Relaxed structures: Nb2VRh

In Nb2VRh, every Rh atom was replaced by Cu or Au. Each began in the structure of Nb2VRh, and the atoms and the lattice relaxed within its symmetry.

Nb2VRh (Ama2), relaxed in PBEsol:
{"group": "Ama2", "cell": {"a": 5.035, "b": 7.038, "c": 7.018}, "sites": [["Nb", "4a", 0, 0, 0.9997], ["Nb", "4b", 0.25, 0.1245, 0.382], ["Rh", "4b", 0.25, 0.248, 0.7537], ["V", "4b", 0.25, 0.376, 0.1309]]}

Nb2VCu (Ama2), spin-polarized, relaxed in PBEsol:
{"group": "Ama2", "cell": {"a": 4.992, "b": 6.952, "c": 6.938}, "sites": [["Cu", "4b", 0.25, 0.2457, 0.7536], ["Nb", "4a", 0, 0, 0.9992], ["Nb", "4b", 0.25, 0.1251, 0.382], ["V", "4b", 0.25, 0.3766, 0.1314]]}

Nb2VAu (Ama2), spin-polarized, relaxed in PBEsol:
{"group": "Ama2", "cell": {"a": 5.101, "b": 7.148, "c": 7.149}, "sites": [["Au", "4b", 0.25, 0.2414, 0.7535], ["Nb", "4a", 0, 0, 0.0036], ["Nb", "4b", 0.25, 0.1241, 0.3797], ["V", "4b", 0.25, 0.3749, 0.1294]]}

Nb2VAu (Ama2), held on the lattice of Nb2VRh, spin-polarized, relaxed in r2SCAN:
{"group": "Ama2", "cell": {"a": 5.067, "b": 7.093, "c": 7.071}, "sites": [["Au", "4b", 0.25, 0.2411, 0.7535], ["Nb", "4a", 0, 0, 0.0036], ["Nb", "4b", 0.25, 0.1239, 0.379], ["V", "4b", 0.25, 0.3744, 0.1301]]}

Nb2VAu (Ama2), held on the lattice of Nb2VRh, spin-polarized, relaxed in PBEsol:
{"group": "Ama2", "cell": {"a": 5.036, "b": 7.038, "c": 7.018}, "sites": [["Au", "4b", 0.25, 0.2413, 0.7536], ["Nb", "4a", 0, 0, 0.0038], ["Nb", "4b", 0.25, 0.1239, 0.3795], ["V", "4b", 0.25, 0.3751, 0.1293]]}
